GaAlSe3 (R32)

This crystal was derived from GaAlO3 (R32; itself made from Al2O3 by substitution) by replacing O by Se.

How was it computed?
VASP relaxed the cell in PBE, with PBE PAW potentials (Al, Ga_d, Se), a 520 eV cutoff, Gaussian smearing of 0.02 eV. That geometry also served for r2SCAN (VASP). A copy was also relaxed with the machine-learned potential MACE-MPA-0+D3(BJ) and WC (GPAW).

Computing times, on virtual CPUs of a shared server
Method | k-points | One run
PBE (VASP) | 5×5×5 | not given
WC (GPAW) | 5×5×5 | 2.3 min on 2 CPUs
r2SCAN (VASP) | 5×5×5 | not given
MACE-MPA-0+D3(BJ) | n/a | under 1 s on 1 CPU
One run is the wall time to compute the 10-atom cell from scratch, at fixed geometry with those k-points, plus any analysis of its bands, orbitals and charges, which differs between methods.

Where are the atoms?
{"space_group": "R32 (No. 155, hexagonal axes)", "abc_angstrom": [6.529, 6.529, 17.653], "angles": [90, 90, 120], "sites": [["Se", "9d", 0, 0.692, 0], ["Se", "9e", 0, 0.2965, 0.5], ["Al", "6c", 0, 0, 0.3991], ["Ga", "6c", 0, 0, 0.1015]]}

Al has 6 Se at 2.54 to 2.63 Å; Ga has 6 Se at 2.58 to 2.69 Å.

What does the calculation predict?
Property | Method and value
Band gap (eV) | PBE gives 0.00, r2SCAN gives 0.34
Formation energy (eV/atom) | PBE gives −0.581, MACE-MPA-0+D3(BJ) gives −0.627
Volume per atom (Å³) | PBE gives 21.72, MACE-MPA-0+D3(BJ) gives 20.73, WC gives 20.93
Bulk modulus (GPa) | MACE-MPA-0+D3(BJ) gives 76
Harmonic-mean electron mass (m_e) | r2SCAN gives 0.049
Highest TO phonon at Γ (cm⁻¹) | MACE-MPA-0+D3(BJ) gives 287

It has no band gap in PBE.

What is known of its stability?
At 0 K, local-orbital LDA in the program CP2K finds no imaginary vibration at the zone centre.